Relaxed structures: Na2Ti3Cl8

In Na2Ti3Cl8, every Ti atom was replaced by V or Hf. Each began in the structure of Na2Ti3Cl8, and the atoms and the lattice relaxed within its symmetry.

Na2Ti3Cl8 (R-3m), spin-polarized, unstable to distortion according to a learned potential, relaxed in PBE (Quantum ESPRESSO):
{"group": "R-3m", "cell": {"a": 7.287, "c": 20.204}, "sites": [["Cl", "6c", 0, 0, 0.4045], ["Cl", "18h", 0.0128, 0.5064, 0.4062], ["Na", "6c", 0, 0, 0.161], ["Ti", "9e", 0, 0.5, 0]]}

Na2V3Cl8 (R-3m), spin-polarized, not the ground state, relaxed in PBEsol (SIESTA):
{"group": "R-3m", "cell": {"a": 7.217, "c": 19.105}, "sites": [["Cl", "6c", 0, 0, 0.403], ["Cl", "18h", 0.0156, 0.5078, 0.4041], ["Na", "6c", 0, 0, 0.1602], ["V", "9e", 0, 0.5, 0]]}

Na2Hf3Cl8 (R-3m), unstable to distortion according to a learned potential, relaxed in PBEsol (SIESTA):
{"group": "R-3m", "cell": {"a": 6.597, "c": 21.986}, "sites": [["Cl", "6c", 0, 0, 0.4153], ["Cl", "18h", 0.0086, 0.5043, 0.5911], ["Hf", "9e", 0, 0.5, 0], ["Na", "6c", 0, 0, 0.1699]]}

Na2Hf3Cl8 (R-3m), held on the lattice of Na2Ti3Cl8, relaxed in PBE (Quantum ESPRESSO):
{"group": "R-3m", "cell": {"a": 7.288, "c": 20.203}, "sites": [["Cl", "6c", 0, 0, 0.4133], ["Cl", "18h", 0.0016, 0.5008, 0.4089], ["Hf", "9e", 0, 0.5, 0], ["Na", "6c", 0, 0, 0.1652]]}

Na2Hf3Cl8 (R-3m), held on the lattice of Na2Ti3Cl8, relaxed in PBEsol (SIESTA):
{"group": "R-3m", "cell": {"a": 7.02, "c": 19.997}, "sites": [["Cl", "6c", 0, 0, 0.4164], ["Cl", "18h", 0.0092, 0.5046, 0.591], ["Hf", "9e", 0, 0.5, 0], ["Na", "6c", 0, 0, 0.1705]]}
